Relaxed structures: TaNb3O8

Films of TaNb3O8 with (100) faces were cut to different thicknesses. Each has the bulk's composition, and bare surfaces. Indices refer to the conventional cell of the ordered crystal (Cmmm). On the tetragonal axes of the simpler crystal in which Nb and Ta aren't told apart, (100) is of the type {110}. The in-plane lattice was held at the bulk's, and all atoms relaxed.

The (100) surface of TaNb3O8 (Cmmm), 3.5 Å film, relaxed in PBEsol (Quantum ESPRESSO):
12
Lattice="5.7865 0 0 0 6.9618 0 0 0 15.9182" pbc="T T F"
O 1.451 3.481 6.668
O 4.336 3.481 6.668
Nb 1.447 0 7.959
Nb 4.339 0 7.959
O 0 1.394 7.959
O 2.893 1.378 7.959
Ta 0 3.481 7.959
Nb 2.893 3.481 7.959
O 0 5.568 7.959
O 2.893 5.584 7.959
O 1.451 3.481 9.25
O 4.336 3.481 9.25

The (100) surface of TaNb3O8 (Cmmm), 6.9 Å film, relaxed in PBEsol (Quantum ESPRESSO):
24
Lattice="5.7865 0 0 0 6.9618 0 0 0 19.3922" pbc="T T F"
O 1.327 3.481 6.444
O 4.459 3.481 6.444
Nb 2.893 3.481 7.463
O 2.893 1.448 7.778
O 2.893 5.513 7.778
Ta 0 3.481 7.853
O 0 1.432 8.018
O 0 5.53 8.018
Nb 1.552 0 8.33
Nb 4.234 0 8.33
O 1.597 3.481 9.139
O 4.189 3.481 9.139
O 1.597 0 10.253
O 4.189 0 10.253
Nb 1.552 3.481 11.063
Nb 4.234 3.481 11.063
O 0 2.049 11.374
O 0 4.913 11.374
Ta 0 0 11.539
O 2.893 2.033 11.615
O 2.893 4.929 11.615
Nb 2.893 0 11.93
O 1.327 0 12.948
O 4.459 0 12.948

The (100) surface of TaNb3O8 (Cmmm), 10.4 Å film, relaxed in PBEsol (Quantum ESPRESSO):
36
Lattice="5.7865 0 0 0 6.9618 0 0 0 22.8662" pbc="T T F"
O 1.379 3.481 6.617
O 4.407 3.481 6.617
O 2.893 1.455 7.692
Nb 2.893 3.481 7.696
O 2.893 5.507 7.692
O 0 1.413 7.82
O 0 5.549 7.82
Ta 0 3.481 7.963
Nb 1.523 0 8.073
Nb 4.263 0 8.073
O 1.49 3.481 9.306
O 4.296 3.481 9.306
O 1.419 0 9.941
O 4.367 0 9.941
Ta 0 0 11.433
Nb 2.893 0 11.433
O 2.893 1.945 11.433
O 0 2.009 11.433
Nb 1.567 3.481 11.433
Nb 4.219 3.481 11.433
O 0 4.953 11.433
O 2.893 5.016 11.433
O 1.419 0 12.926
O 4.367 0 12.926
O 1.49 3.481 13.561
O 4.296 3.481 13.561
Nb 1.523 0 14.794
Nb 4.263 0 14.794
Ta 0 3.481 14.903
O 0 1.413 15.047
O 0 5.549 15.047
O 2.893 1.455 15.174
Nb 2.893 3.481 15.17
O 2.893 5.507 15.174
O 1.379 3.481 16.249
O 4.407 3.481 16.249
